Relaxed structures: Zr2PtSi2

In Zr2PtSi2, a fraction x of the Pt atoms was replaced by Pd. Every composition used one cell of 10 atoms with 2 of these sites, and the atoms and the lattice relaxed.

Zr2PtSi2 (Immm), relaxed in BEEF-vdW (VASP):
{"group": "Immm", "cell": {"a": 3.825, "b": 5.416, "c": 8.259}, "sites": [["Pt", "2b", 0, 0.5, 0.5], ["Si", "4g", 0, 0.2823, 0], ["Zr", "4i", 0, 0, 0.2955]]}

Zr2PtSi2 (Immm), relaxed in HSE06 (our DFT code):
{"group": "Immm", "cell": {"a": 3.78, "b": 5.387, "c": 8.249}, "sites": [["Pt", "2b", 0, 0.5, 0.5], ["Si", "4g", 0, 0.281, 0], ["Zr", "4i", 0, 0, 0.2955]]}

Zr2PtSi2 (Immm), relaxed in HSE12 (our DFT code):
{"group": "Immm", "cell": {"a": 3.773, "b": 5.383, "c": 8.245}, "sites": [["Pt", "2b", 0, 0.5, 0.5], ["Si", "4g", 0, 0.2811, 0], ["Zr", "4i", 0, 0, 0.2955]]}

Zr4PdPtSi4 (C2/m), relaxed in PBEsol (our DFT code):
{"group": "C2/m", "cell": {"a": 9.02, "b": 5.361, "c": 7.578, "beta": 114.83}, "sites": [["Pd", "2c", 0, 0, 0.5], ["Pt", "2a", 0, 0, 0], ["Si", "8j", 0.0007, 0.2802, 0.2513], ["Zr", "4i", 0.2039, 0.5, 0.1005], ["Zr", "4i", 0.2046, 0.5, 0.6036]]}

Zr4PdPtSi4 (C2/m), relaxed in BEEF-vdW (VASP):
{"group": "C2/m", "cell": {"a": 9.091, "b": 5.426, "c": 7.665, "beta": 114.92}, "sites": [["Pd", "2c", 0, 0, 0.5], ["Pt", "2a", 0, 0, 0], ["Si", "8j", 0.0008, 0.2823, 0.2509], ["Zr", "4i", 0.2039, 0.5, 0.1004], ["Zr", "4i", 0.2043, 0.5, 0.6036]]}

Zr4PdPtSi4 (C2/m), relaxed in r2SCAN+SOC (our DFT code):
{"group": "C2/m", "cell": {"a": 9.088, "b": 5.397, "c": 7.601, "beta": 114.71}, "sites": [["Pd", "2c", 0, 0, 0.5], ["Pt", "2a", 0, 0, 0], ["Si", "8j", 0.0007, 0.2807, 0.251], ["Zr", "4i", 0.2038, 0.5, 0.1003], ["Zr", "4i", 0.2044, 0.5, 0.6037]]}

Zr4PdPtSi4 (C2/m), relaxed in HSE06 (our DFT code):
{"group": "C2/m", "cell": {"a": 9.067, "b": 5.395, "c": 7.572, "beta": 114.67}, "sites": [["Pd", "2c", 0, 0, 0.5], ["Pt", "2a", 0, 0, 0], ["Si", "8j", 0.0006, 0.2808, 0.2511], ["Zr", "4i", 0.2037, 0.5, 0.1003], ["Zr", "4i", 0.2045, 0.5, 0.6036]]}

Zr4PdPtSi4 (C2/m), relaxed in HSE12 (our DFT code):
{"group": "C2/m", "cell": {"a": 9.06, "b": 5.391, "c": 7.558, "beta": 114.64}, "sites": [["Pd", "2c", 0, 0, 0.5], ["Pt", "2a", 0, 0, 0], ["Si", "8j", 0.0006, 0.2808, 0.2511], ["Zr", "4i", 0.2037, 0.5, 0.1004], ["Zr", "4i", 0.2045, 0.5, 0.6035]]}

Zr2PdSi2 (C2/m), relaxed in r2SCAN (our DFT code):
{"group": "C2/m", "cell": {"a": 9.086, "b": 5.407, "c": 3.808, "beta": 114.77}, "sites": [["Pd", "2c", 0, 0, 0.5], ["Si", "4g", 0, 0.2807, 0], ["Zr", "4i", 0.2037, 0.5, 0.7035]]}

Zr2PdSi2 (started in C2/m), relaxed in PBEsol (our DFT code):
{"group": "Immm", "cell": {"a": 3.79, "b": 5.366, "c": 8.182}, "sites": [["Pd", "2b", 0, 0.5, 0.5], ["Si", "4g", 0, 0.2798, 0], ["Zr", "4i", 0, 0, 0.2961]]}

Zr2PdSi2 (started in C2/m), relaxed in BEEF-vdW (VASP):
{"group": "Immm", "cell": {"a": 3.841, "b": 5.439, "c": 8.229}, "sites": [["Pd", "2b", 0, 0.5, 0.5], ["Si", "4g", 0, 0.2823, 0], ["Zr", "4i", 0, 0, 0.2963]]}

Zr2PdSi2 (C2/m), relaxed in r2SCAN+SOC (our DFT code):
{"group": "C2/m", "cell": {"a": 9.087, "b": 5.407, "c": 3.806, "beta": 114.75}, "sites": [["Pd", "2c", 0, 0, 0.5], ["Si", "4g", 0, 0.2807, 0], ["Zr", "4i", 0.2037, 0.5, 0.7035]]}

Zr2PdSi2 (started in C2/m), relaxed in HSE06 (our DFT code):
{"group": "Immm", "cell": {"a": 3.79, "b": 5.405, "c": 8.234}, "sites": [["Pd", "2b", 0, 0.5, 0.5], ["Si", "4g", 0, 0.2806, 0], ["Zr", "4i", 0, 0, 0.2963]]}

Zr2PdSi2 (C2/m), relaxed in HSE12 (our DFT code):
{"group": "C2/m", "cell": {"a": 9.058, "b": 5.403, "c": 3.782, "beta": 114.67}, "sites": [["Pd", "2c", 0, 0, 0.5], ["Si", "4g", 0, 0.2807, 0], ["Zr", "4i", 0.2037, 0.5, 0.7036]]}
